Relaxed structures: SnO2

In SnO2, every Sn atom was replaced by Si or Pb. Each began in the structure of SnO2, and the atoms and the lattice relaxed within its symmetry.

SnO2 (P42/mnm), relaxed in TM (VASP):
{"group": "P4_2/mnm", "cell": {"a": 4.777, "c": 3.234}, "sites": [["O", "4f", 0.1939, 0.8061, 0.5], ["Sn", "2a", 0, 0, 0]]}

SiO2 (P42/mnm), relaxed in TM (VASP):
{"group": "P4_2/mnm", "cell": {"a": 4.192, "c": 2.683}, "sites": [["O", "4f", 0.1943, 0.8057, 0.5], ["Si", "2a", 0, 0, 0]]}

SiO2 (P42/mnm), relaxed in WC (SIESTA):
{"group": "P4_2/mnm", "cell": {"a": 4.197, "c": 2.697}, "sites": [["O", "4f", 0.194, 0.806, 0.5], ["Si", "2a", 0, 0, 0]]}

PbO2 (P42/mnm), relaxed in LDA (GPAW):
{"group": "P4_2/mnm", "cell": {"a": 4.923, "c": 3.376}, "sites": [["O", "4f", 0.1926, 0.8074, 0.5], ["Pb", "2a", 0, 0, 0]]}

PbO2 (P42/mnm), relaxed in rSCAN (VASP):
{"group": "P4_2/mnm", "cell": {"a": 5.003, "c": 3.405}, "sites": [["O", "4f", 0.1927, 0.8073, 0.5], ["Pb", "2a", 0, 0, 0]]}

PbO2 (P42/mnm), held on the lattice of SnO2, relaxed in r2SCAN (VASP):
{"group": "P4_2/mnm", "cell": {"a": 4.766, "c": 3.208}, "sites": [["O", "4f", 0.1963, 0.8037, 0.5], ["Pb", "2a", 0, 0, 0]]}

PbO2 (P42/mnm), held on the lattice of SnO2, relaxed in PBEsol (VASP):
{"group": "P4_2/mnm", "cell": {"a": 4.773, "c": 3.217}, "sites": [["O", "4f", 0.1959, 0.8041, 0.5], ["Pb", "2a", 0, 0, 0]]}

PbO2 (P42/mnm), held on the lattice of SnO2, relaxed in LDA (GPAW):
{"group": "P4_2/mnm", "cell": {"a": 4.709, "c": 3.18}, "sites": [["O", "4f", 0.196, 0.804, 0.5], ["Pb", "2a", 0, 0, 0]]}

PbO2 (P42/mnm), held on the lattice of SnO2, relaxed in rSCAN (VASP):
{"group": "P4_2/mnm", "cell": {"a": 4.754, "c": 3.196}, "sites": [["O", "4f", 0.1964, 0.8036, 0.5], ["Pb", "2a", 0, 0, 0]]}

PbO2 (P42/mnm), held on the lattice of SnO2, relaxed in TM (VASP):
{"group": "P4_2/mnm", "cell": {"a": 4.777, "c": 3.234}, "sites": [["O", "4f", 0.1959, 0.8041, 0.5], ["Pb", "2a", 0, 0, 0]]}

PbO2 (P42/mnm), held on the lattice of SnO2, relaxed in WC (SIESTA):
{"group": "P4_2/mnm", "cell": {"a": 4.806, "c": 3.268}, "sites": [["O", "4f", 0.1949, 0.8051, 0.5], ["Pb", "2a", 0, 0, 0]]}
